Relaxed structures: Mn4N

In Mn4N, every Mn atom was replaced by V, Cr or Zn. Each began in the structure of Mn4N, and the atoms and the lattice relaxed within its symmetry.

Mn4N (Pm-3m), spin-polarized, relaxed in MS-PBEl (VASP) (doubtful):
{"group": "Pm-3m", "cell": {"a": 3.951}, "sites": [["Mn", "1a", 0, 0, 0], ["Mn", "3c", 0, 0.5, 0.5], ["N", "1b", 0.5, 0.5, 0.5]]}

V4N (Pm-3m), unstable to distortion according to a learned potential, relaxed in PBEsol (VASP):
{"group": "Pm-3m", "cell": {"a": 3.887}, "sites": [["N", "1b", 0.5, 0.5, 0.5], ["V", "1a", 0, 0, 0], ["V", "3c", 0, 0.5, 0.5]]}

V4N (Pm-3m), unstable to distortion according to a learned potential, relaxed in MS-PBEl (VASP):
{"group": "Pm-3m", "cell": {"a": 3.922}, "sites": [["N", "1b", 0.5, 0.5, 0.5], ["V", "1a", 0, 0, 0], ["V", "3c", 0, 0.5, 0.5]]}

Cr4N (Pm-3m), unstable to distortion according to a learned potential, relaxed in r2SCAN (VASP):
{"group": "Pm-3m", "cell": {"a": 3.755}, "sites": [["Cr", "1a", 0, 0, 0], ["Cr", "3c", 0, 0.5, 0.5], ["N", "1b", 0.5, 0.5, 0.5]]}

Cr4N (Pm-3m), unstable to distortion according to a learned potential, relaxed in MS-PBEl (VASP):
{"group": "Pm-3m", "cell": {"a": 3.752}, "sites": [["Cr", "1a", 0, 0, 0], ["Cr", "3c", 0, 0.5, 0.5], ["N", "1b", 0.5, 0.5, 0.5]]}

Zn4N (Pm-3m), unstable to distortion according to a learned potential, relaxed in MS-PBEl (VASP):
{"group": "Pm-3m", "cell": {"a": 4.151}, "sites": [["N", "1b", 0.5, 0.5, 0.5], ["Zn", "1a", 0, 0, 0], ["Zn", "3c", 0, 0.5, 0.5]]}

V4N (Pm-3m), held on the lattice of Mn4N, relaxed in PBEsol (VASP):
{"group": "Pm-3m", "cell": {"a": 3.689}, "sites": [["N", "1b", 0.5, 0.5, 0.5], ["V", "1a", 0, 0, 0], ["V", "3c", 0, 0.5, 0.5]]}

V4N (Pm-3m), held on the lattice of Mn4N, relaxed in r2SCAN (VASP):
{"group": "Pm-3m", "cell": {"a": 3.991}, "sites": [["N", "1b", 0.5, 0.5, 0.5], ["V", "1a", 0, 0, 0], ["V", "3c", 0, 0.5, 0.5]]}

V4N (Pm-3m), held on the lattice of Mn4N, relaxed in MS-PBEl (VASP):
{"group": "Pm-3m", "cell": {"a": 3.768}, "sites": [["N", "1b", 0.5, 0.5, 0.5], ["V", "1a", 0, 0, 0], ["V", "3c", 0, 0.5, 0.5]]}
